TaV2Ni6Mg3 (Cmmm)

TaV2Ni6Mg3 was built from VNi2Zn (P4/mmm) by replacing 33.3% of the V by Ta in an ordered pattern, then replacing Zn by Mg.

The DFT code relaxed the cell in r2SCAN, with the DFT code's soft PAW datasets, plane waves to 500 eV, Gaussian smearing of 0.1 eV. A copy was also relaxed with the hybrid HISS+SOC and PBEsol.

Computing times, on virtual CPUs of a shared AMD EPYC server
Method | k-points | One run
r2SCAN | 8×8×4 | 81 s on 1 CPU
PBEsol | 8×8×4 | 65 s on 1 CPU
r2SCAN+rVV10 | 8×8×4 | 95 s on 2 CPUs
HISS+SOC | 8×8×4 | 8.6 min on 16 CPUs
One run is the wall time to compute the 12-atom cell from scratch, at fixed geometry with those k-points, plus any analysis of its bands, orbitals and charges, which differs between methods.

The properties listed below are for a state with no moment on Ni. HISS+SOC tends to make a metal's bands too wide and its moments too large, so a GGA is often nearer to measurement. HISS is a doubly range-separated hybrid on PBE, with exact exchange only at middle range. The density of states is a broadened average over interpolated bands, and can be 20% or more from the value at the Fermi level itself.

The crystal is orthorhombic (Cmmm). Its primitive cell in POSCAR format:
TaV2Ni6Mg3
1.0
2.7171 2.7171 0
-5.4242 2.7071 0
0 0 7.0759
Ta V Ni Mg
1 2 6 3
Direct
0 0 0
0.3227 0.6454 0
0.6773 0.3546 0
0.5 0 0.2372
0.832 0.6639 0.2416
0.168 0.3361 0.2416
0.5 0 0.7628
0.832 0.6639 0.7584
0.168 0.3361 0.7584
0 0 0.5
0.3341 0.6681 0.5
0.6659 0.3319 0.5

At 0 K, PBEsol finds no imaginary vibration at the zone centre.

Property | r2SCAN | HISS+SOC | PBEsol
Formation energy (eV/atom) | −0.115 | n/a | −0.145
Volume per atom (Å³) | 13.03 | 12.88 | 12.91
Bulk modulus (GPa) | 135 | n/a | 136
Density of states within 0.4 eV of E_F (states/eV per atom) | 0.74 | 0.38 | 0.78
Shear modulus (GPa) | 59 | n/a | 60
Debye temperature from elasticity (K) | 396 | n/a | 398

It has no band gap in r2SCAN, and the states at the Fermi level are mainly Ni d and V d. It has none in HISS+SOC either.